Relaxed structures: Ho

In pure Ho, every Ho atom was replaced by Li, Lu or Hf. Each began in the structure of Ho, and the atoms and the lattice relaxed within its symmetry.

Ho (P63/mmc), spin-polarized, relaxed in PBE (VASP):
{"group": "P6_3/mmc", "cell": {"a": 3.668, "c": 5.908}, "sites": [["Ho", "2c", "1/3", "2/3", 0.25]]}

Ho (P63/mmc), spin-polarized, relaxed in MS2 (VASP):
{"group": "P6_3/mmc", "cell": {"a": 3.593, "c": 5.778}, "sites": [["Ho", "2c", "1/3", "2/3", 0.25]]}

Li (P63/mmc), relaxed in MS2 (VASP):
{"group": "P6_3/mmc", "cell": {"a": 3.028, "c": 5.035}, "sites": [["Li", "2c", "1/3", "2/3", 0.25]]}

Lu (P63/mmc), relaxed in MS2 (VASP):
{"group": "P6_3/mmc", "cell": {"a": 3.473, "c": 5.286}, "sites": [["Lu", "2c", "1/3", "2/3", 0.25]]}
